Crystal record: Al4Sb3Bi (Cm)

This crystal was derived from Ga4Sb3Bi (Pm; itself made from GaSb by substitution) by rearranging the Sb and Bi atoms into a pattern of space group Cm, then replacing Ga by Al.

Method
The geometry is from PBEsol (VASP, 450 eV cutoff) under symmetry constraints. Single-point runs followed with the hybrid HSE06 (VASP). Values from the machine-learned potential PET-OMat-S follow a separate relaxation.

Computing times, on virtual CPUs of a shared server
Method | k-points | One run
PBEsol (VASP) | 4×4×4 | 3.8 min on 2 CPUs
LAK (VASP) | 4×4×4 | 6 min on 4 CPUs
HSE06 (VASP) | 2×2×2 | 2.5 min on 12 CPUs
PET-OMat-S | n/a | under 1 s on 1 CPU
One run is the wall time to compute the 16-atom cell from scratch, at fixed geometry with those k-points, plus any analysis of its bands, orbitals and charges, which differs between methods.

Spin-orbit coupling is left out of the properties listed below, though the crystal holds Bi.

Structure
The crystal is monoclinic (Cm). Its primitive cell in POSCAR format:
Al4Sb3Bi
1.0
-7.2109 4.3786 0.0062
7.2109 4.3786 0.0033
0.0004 4.3868 -7.5807
Al Sb Bi
8 6 2
Direct
0.1698 0.665 0.1703
0.6648 0.16 0.1703
0.086 0.0799 0.334
0.5775 0.5833 0.3392
0.1638 0.6628 0.6734
0.6612 0.162 0.6768
0.5781 0.5734 0.8414
0.0852 0.0805 0.8414
0.3518 0.475 0.1717
0.8533 0.9765 0.1717
0.2704 0.891 0.3386
0.3503 0.4761 0.6736
0.7683 0.3917 0.84
0.2683 0.8917 0.84
0.7673 0.3939 0.3388
0.8531 0.9748 0.6722

Properties
Property | Method and value
Band gap (eV) | PBEsol gives 0.72, HSE06 gives 1.40
Formation energy (eV/atom) | PBEsol gives −0.048, PET-OMat-S gives −0.078
Volume per atom (Å³) | PBEsol gives 29.94, PET-OMat-S gives 31.06
Bulk modulus (GPa) | PET-OMat-S gives 45
Harmonic-mean electron mass (m_e) | PBEsol gives 0.153

In PBEsol the gap is direct; the valence edge is mainly Sb p and Bi p.

Stability
At 0 K, PET-OMat-S finds no imaginary vibration at the zone centre.